Relaxed structures: BaPt3Cu2

One point defect at a time was put into BaPt3Cu2: Cu vacancy; Cu-on-Pt antisite; H interstitial. The perfect cell has 36 atoms. Its lattice was held, and the atoms relaxed.

A neutral Cu vacancy in BaPt3Cu2 (P6/mmm), 36-atom cell, relaxed in r2SCAN:
{"group": "R32", "cell": {"a": 9.555, "c": 24.63}, "sites": [["Ba", "9d", 0, 0.6819, 0], ["Ba", "9e", 0, 0.6658, 0.5], ["Cu", "3b", 0, 0, 0.5], ["Cu", "6c", 0, 0, 0.1673], ["Cu", "6c", 0, 0, 0.3334], ["Cu", "9d", 0, 0.3388, 0], ["Cu", "9e", 0, 0.3323, 0.5], ["Pt", "18f", 0, 0.1654, 0.9159], ["Pt", "18f", 0.0009, 0.1669, 0.4164], ["Pt", "18f", 0.0013, 0.1673, 0.2504]]}

A neutral Cu vacancy in BaPt3Cu2 (P6/mmm), 36-atom cell, relaxed in PBEsol:
{"group": "R32", "cell": {"a": 9.455, "c": 24.546}, "sites": [["Ba", "9d", 0, 0.6659, 0], ["Ba", "9e", 0, 0.6811, 0.5], ["Cu", "3a", 0, 0, 0], ["Cu", "6c", 0, 0, 0.1666], ["Cu", "6c", 0, 0, 0.3329], ["Cu", "9d", 0, 0.3327, 0], ["Cu", "9e", 0, 0.3387, 0.5], ["Pt", "18f", 0.0001, 0.1654, 0.4162], ["Pt", "18f", 0.0008, 0.167, 0.9165], ["Pt", "18f", 0.0011, 0.1672, 0.7503]]}

A neutral Cu-on-Pt antisite in BaPt3Cu2 (P6/mmm), 36-atom cell, relaxed in r2SCAN:
{"group": "C2/m", "cell": {"a": 16.55, "b": 9.555, "c": 9.891, "beta": 123.9}, "sites": [["Ba", "4i", 0.0831, 0, 0.2504], ["Ba", "4i", 0.0841, 0.5, 0.7482], ["Ba", "4i", 0.2476, 0, 0.7478], ["Cu", "2b", 0, 0.5, 0], ["Cu", "8j", 0.0829, 0.1681, 0.7502], ["Cu", "8j", 0.0829, 0.3364, 0.2478], ["Cu", "8j", 0.249, 0.1674, 0.2495], ["Pt", "2c", 0, 0, 0.5], ["Pt", "4e", 0.25, 0.25, 0], ["Pt", "4f", 0.25, 0.25, 0.5], ["Pt", "4i", 0.1665, 0, 0.9998], ["Pt", "4i", 0.1668, 0.5, 0.4993], ["Pt", "8j", 0.0824, 0.2544, 0.9997], ["Pt", "8j", 0.0833, 0.2508, 0.4996]]}

A neutral Cu-on-Pt antisite in BaPt3Cu2 (P6/mmm), 36-atom cell, relaxed in PBEsol:
{"group": "C2/m", "cell": {"a": 16.376, "b": 9.455, "c": 9.836, "beta": 123.71}, "sites": [["Ba", "4i", 0.0833, 0, 0.2507], ["Ba", "4i", 0.084, 0.5, 0.7482], ["Ba", "4i", 0.2478, 0, 0.7479], ["Cu", "2b", 0, 0.5, 0], ["Cu", "8j", 0.083, 0.1681, 0.7501], ["Cu", "8j", 0.083, 0.3364, 0.2479], ["Cu", "8j", 0.249, 0.1675, 0.2495], ["Pt", "2c", 0, 0, 0.5], ["Pt", "4e", 0.25, 0.25, 0], ["Pt", "4f", 0.25, 0.25, 0.5], ["Pt", "4i", 0.1662, 0, 0.9998], ["Pt", "4i", 0.1669, 0.5, 0.4996], ["Pt", "8j", 0.0824, 0.254, 0.9996], ["Pt", "8j", 0.0833, 0.2507, 0.4996]]}

A neutral H interstitial in BaPt3Cu2 (P6/mmm), 36-atom cell, relaxed in r2SCAN:
{"group": "C2", "cell": {"a": 16.55, "b": 9.555, "c": 9.891, "beta": 123.9}, "sites": [["Ba", "4c", 0.0824, 0.7486, 0.2471], ["Ba", "4c", 0.0863, 0.2444, 0.7588], ["Ba", "4c", 0.2495, 0.2485, 0.2485], ["Cu", "4c", 0.0832, 0.5825, 0.7493], ["Cu", "4c", 0.0834, 0.0809, 0.2499], ["Cu", "4c", 0.0835, 0.914, 0.75], ["Cu", "4c", 0.0844, 0.4128, 0.2487], ["Cu", "4c", 0.2483, 0.9125, 0.2489], ["Cu", "4c", 0.2496, 0.5808, 0.2491], ["H", "2b", 0, 0.4132, 0.5], ["Pt", "2a", 0, 0.2472, 0], ["Pt", "2b", 0, 0.7488, 0.5], ["Pt", "4c", 0.0829, 0.4976, 0.9985], ["Pt", "4c", 0.0832, 0.9973, 0.9998], ["Pt", "4c", 0.0835, 0.9982, 0.5001], ["Pt", "4c", 0.0882, 0.4985, 0.4998], ["Pt", "4c", 0.1664, 0.7473, 0.9992], ["Pt", "4c", 0.1678, 0.2463, 0.5002], ["Pt", "4c", 0.2495, 0.4971, 0.9987], ["Pt", "4c", 0.2497, 0.4998, 0.4998]]}

A neutral H interstitial in BaPt3Cu2 (P6/mmm), 36-atom cell, relaxed in PBEsol:
{"group": "C2", "cell": {"a": 16.376, "b": 9.455, "c": 9.836, "beta": 123.71}, "sites": [["Ba", "4c", 0.0824, 0.2488, 0.7471], ["Ba", "4c", 0.0868, 0.7443, 0.2604], ["Ba", "4c", 0.2495, 0.7487, 0.7488], ["Cu", "4c", 0.0832, 0.0824, 0.2494], ["Cu", "4c", 0.0834, 0.5812, 0.7499], ["Cu", "4c", 0.0835, 0.4141, 0.25], ["Cu", "4c", 0.0843, 0.9131, 0.749], ["Cu", "4c", 0.2486, 0.4127, 0.7491], ["Cu", "4c", 0.2497, 0.081, 0.7492], ["H", "2a", 0, 0.9059, 0], ["Pt", "2a", 0, 0.249, 0], ["Pt", "2b", 0, 0.7474, 0.5], ["Pt", "4c", 0.0829, 0.9977, 0.4988], ["Pt", "4c", 0.0832, 0.4974, 0.4999], ["Pt", "4c", 0.0834, 0.4985, 0], ["Pt", "4c", 0.0875, 0.999, 0.9998], ["Pt", "4c", 0.1663, 0.2474, 0.4992], ["Pt", "4c", 0.1675, 0.7468, 0.0002], ["Pt", "4c", 0.2495, 0.9972, 0.4989], ["Pt", "4c", 0.2497, 0, 0.9998]]}
